TaPtCuZn (F-43m)

The starting structure is a calculated one from the Open Quantum Materials Database.

The geometry is from r2SCAN (our DFT code, 500 eV cutoff) under symmetry constraints. Single-point runs followed with the hybrid HSE06 (our DFT code). Values from PBEsol (our DFT code) and the machine-learned potential PET-MAD-S 1.6 follow a separate relaxation.

Computing times, on virtual CPUs of a shared AMD EPYC server
Method | k-points | One run
r2SCAN (our DFT code) | 10×10×10 | 30 s on 1 CPU
r2SCAN (VASP) | 10×10×10 | not given
PBEsol (our DFT code) | 10×10×10 | 27 s on 1 CPU
OFR2 (VASP) | 10×10×10 | not given
r2SCAN+D3(BJ)-ATM+SOC (our DFT code) | 10×10×10 | 1.7 min on 1 CPU
HSE06 (our DFT code) | 10×10×10 | 39 s on 6 CPUs
PET-MAD-S 1.6 | n/a | under 1 s on 1 CPU
One run is the wall time to compute the 4-atom cell from scratch, at fixed geometry with those k-points, plus any analysis of its bands, orbitals and charges, which differs between methods.

The Fermi velocity is from interpolated bands, which at times puts it 10 to 20% too low. HSE06 tends to make a metal's bands too wide and its moments too large, so a GGA is often nearer to measurement. The density of states is a broadened average over interpolated bands, and can be 20% or more from the value at the Fermi level itself.

The crystal is cubic (F-43m). Its primitive cell in fractional coordinates:
a, b, c = 4.36, 4.36, 4.36 Å; α, β, γ = 60°, 60°, 60°
Cu 0.25 0.25 0.25
Zn 0.5 0.5 0.5
Ta 0 0 0
Pt 0.75 0.75 0.75

At 0 K, PBEsol finds no imaginary vibration at the zone centre.

Property | r2SCAN | HSE06 | PBEsol | PET-MAD-S 1.6
Formation energy (eV/atom) | −0.341 | n/a | −0.305 | −0.352
Volume per atom (Å³) | 14.65 | n/a | 14.47 | 14.84
Bulk modulus (GPa) | n/a | n/a | 208 | 175
Density of states at E_F (states/eV per atom) | 0.31 | 0.17 | 0.33 | n/a
Shear modulus (GPa) | n/a | n/a | 27 | 55
Highest phonon at Γ (cm⁻¹) | n/a | n/a | 175 | 174
Mean Fermi velocity (10⁵ m/s) | 3.1 | 2.9 | 2.9 | n/a

It has no band gap in r2SCAN. It has none in HSE06 either.